Relaxed structures: GaAlN2

In GaAlN2, one N atom in 16 (next to 1 Al and 3 Ga) was replaced by C, O or As. All runs used one cell of 32 atoms, in which the atoms and the lattice relaxed.

C substituting for N (next to 1 Al and 3 Ga) in GaAlN2 (Pmn21), 1 in 16, spin-polarized, relaxed in PBEsol (VASP):
32
Lattice="0 5.4731 5.1302 0 -5.456 5.1119 6.2926 -0.0085 -5.121" pbc="T T T"
N 6.273 0.388 -4.463
Al 6.286 0.45 -2.555
N 6.277 -3.237 -1.981
N 4.72 -0.421 -1.909
N 6.287 2.233 -1.919
Ga 6.29 -3.22 -0.028
Al 1.573 -0.436 0.025
Al 4.733 -0.45 0.001
Ga 3.148 2.244 -0.019
N 4.723 -2.239 0.607
N 4.716 3.225 0.616
N 3.166 0.397 0.658
N 6.29 0.425 0.656
Al 3.143 -5.024 2.561
Ga 1.573 -2.257 2.579
Ga 4.731 -2.258 2.556
Al 3.153 0.458 2.566
Ga 1.573 3.223 2.578
Ga 4.708 3.207 2.566
N 3.162 -3.229 3.14
N 1.573 -0.394 3.197
N 4.719 -0.412 3.212
N 3.152 2.242 3.202
Al 1.573 -0.398 5.111
Al 4.706 -0.441 5.122
Ga 0.002 2.28 5.141
Ga 3.145 2.28 5.141
C 1.573 -2.259 5.744
N 3.148 0.434 5.777
N 1.573 3.24 5.752
Al 0.004 0.449 7.691
N 1.573 -0.382 8.369

O substituting for N (next to 1 Al and 3 Ga) in GaAlN2 (Pmn21), 1 in 16, relaxed in PBEsol (VASP):
32
Lattice="0 5.4657 5.1269 0 -5.4612 5.1221 6.314 -0.0022 -5.1245" pbc="T T T"
N 6.309 0.397 -4.457
Al 6.311 0.441 -2.546
N 6.311 -3.224 -1.973
N 6.313 2.236 -1.951
N 4.733 -0.407 -1.902
Ga 6.271 -3.239 -0.029
Al 4.743 -0.452 0.008
Al 1.579 -0.434 0.019
Ga 3.2 2.224 -0.026
Ga 6.312 2.265 0.016
N 4.749 -2.241 0.605
N 4.722 3.222 0.607
N 3.162 0.4 0.668
Al 3.159 -5.022 2.567
Ga 1.579 -2.262 2.56
Ga 4.744 -2.255 2.56
Al 3.16 0.443 2.579
Al 6.312 0.441 2.569
Ga 1.579 3.21 2.648
Ga 4.727 3.208 2.562
N 3.16 -3.222 3.152
N 1.579 -0.41 3.224
N 4.738 -0.405 3.223
N 3.158 2.238 3.174
Al 4.728 -0.45 5.132
Al 1.579 -0.405 5.123
Ga 3.159 2.267 5.141
O 1.579 -2.18 5.716
N 1.579 3.232 5.731
N 0.004 0.403 5.783
N 3.153 0.403 5.783
N 1.579 -0.393 8.353

As substituting for N (next to 1 Al and 3 Ga) in GaAlN2 (Pmn21), 1 in 16, relaxed in PBEsol (VASP):
32
Lattice="0 5.5327 5.171 0 -5.5458 5.1851 6.3856 0.0065 -5.1781" pbc="T T T"
N 6.306 0.354 -4.519
Al 6.348 0.479 -2.608
N 6.341 -3.292 -2.055
N 4.785 -0.43 -1.94
N 6.35 2.254 -1.879
Ga 6.16 -3.41 -0.113
Ga 3.419 2.129 -0.12
Al 4.837 -0.492 -0.011
Al 1.596 -0.41 0.079
Ga 6.381 2.34 0.078
N 4.773 -2.272 0.621
N 6.374 0.473 0.649
N 4.805 3.267 0.614
N 3.273 0.347 0.659
Al 3.184 -5.119 2.584
Ga 1.596 -2.293 2.649
Ga 4.825 -2.3 2.576
Al 3.231 0.473 2.57
Ga 4.754 3.24 2.569
Ga 1.596 3.241 2.906
N 3.238 -3.298 3.123
N 1.596 -0.346 3.147
N 4.794 -0.437 3.238
N 3.229 2.247 3.299
Al 1.596 -0.156 5.044
Al 4.741 -0.499 5.167
Ga 3.197 2.333 5.256
As 1.596 -2.304 5.807
N 3.204 0.466 5.827
N 1.596 3.291 5.823
Al 0.009 0.414 7.755
N 1.596 -0.376 8.521
